Monoclinic Ca2O2Br3 from first principles

This crystal was modelled from Ca2O2Cl3 (C2/m) by replacing Cl by Br.

The geometry is from r2SCAN (our DFT code, 500 eV cutoff) under symmetry constraints. Values from the hybrid HSE06 (our DFT code), PBEsol (our DFT code) and the machine-learned potential SevenNet-l3i5 follow a separate relaxation.

Computing times, on virtual CPUs of a shared AMD EPYC server
Method | k-points | One run
r2SCAN (our DFT code) | 11×11×7 | 2.7 min on 1 CPU
PBEsol (our DFT code) | 11×11×7 | 1.7 min on 1 CPU
HSE06 (our DFT code) | 9×9×6 | 48 s on 8 CPUs
SevenNet-l3i5 | n/a | under 1 s on 1 CPU
One run is the wall time to compute the 7-atom cell from scratch, at fixed geometry with those k-points, plus any analysis of its bands, orbitals and charges, which differs between methods.

The formation energy's elemental references include the Br2 molecule. HSE06 tends to make a metal's bands too wide and its moments too large, so a GGA is often nearer to measurement. The density of states is a broadened average over interpolated bands, and can be 20% or more from the value at the Fermi level itself.

The crystal is monoclinic (C2/m). Its primitive cell in extended XYZ format, in Å:
7
Lattice="6.6581 -2.1191 -0.1664 6.6581 2.1191 -0.1664 -1.4074 0 6.3615" pbc="T T T"
O 6.658 -0.674 -0.166
O 6.658 0.674 -0.166
Br -0.704 0 3.181
Br 3 0 1.52
Br 8.908 0 4.509
Ca 4.156 0 4.255
Ca 7.753 0 1.773

At 0 K, r2SCAN finds no imaginary vibration at the zone centre, though SevenNet-l3i5 finds it unstable, with imaginary vibration at the zone centre (down to 111i cm⁻¹).

Property | r2SCAN | HSE06 | PBEsol | SevenNet-l3i5
Formation energy (eV/atom) | −1.900 | −1.695 | −1.764 | −1.724
Volume per atom (Å³) | 25.50 | 26.50 | 24.65 | 28.18
Bulk modulus (GPa) | n/a | n/a | 15 | n/a
Density of states within 0.4 eV of E_F (states/eV per atom) | 0.41 | 0.34 | 0.44 | n/a
Shear modulus (GPa) | n/a | n/a | 7 | n/a
Debye temperature from elasticity (K) | n/a | n/a | 166 | n/a

It has no band gap in r2SCAN, and the states at the Fermi level are mainly O p. It has none in HSE06 either. VdW-DF3-opt2 in the program Quantum ESPRESSO has no result, as it relaxes the crystal to another structure. Local-orbital LDA in the program CP2K has no result, as it relaxes the crystal to another structure.